Relaxed structures: HfZrSe4

The crystal structure of HfZrSe4 was changed from P-4m2 to I41/a, P21/c or Cmmm. The composition was held, and the atoms and the lattice relaxed within each structure's symmetry.

HfZrSe4 (I41/a), unstable to distortion according to a learned potential, relaxed in PBEsol (VASP):
{"group": "I4_1/a", "origin": 2, "cell": {"a": 6.472, "c": 13.326}, "sites": [["Hf", "4b", 0, 0.25, 0.625], ["Se", "16f", 0.2181, 0.4868, 0.2745], ["Zr", "4a", 0, 0.25, 0.125]]}

HfZrSe4 (P21/c), relaxed in PBEsol (VASP):
{"group": "P2_1/c", "cell": {"a": 6.991, "b": 6.627, "c": 6.989, "beta": 115.24}, "sites": [["Hf", "2a", 0, 0, 0], ["Se", "4e", 0.1188, 0.6562, 0.8774], ["Se", "4e", 0.3779, 0.1521, 0.118], ["Zr", "2d", 0.5, 0, 0.5]]}
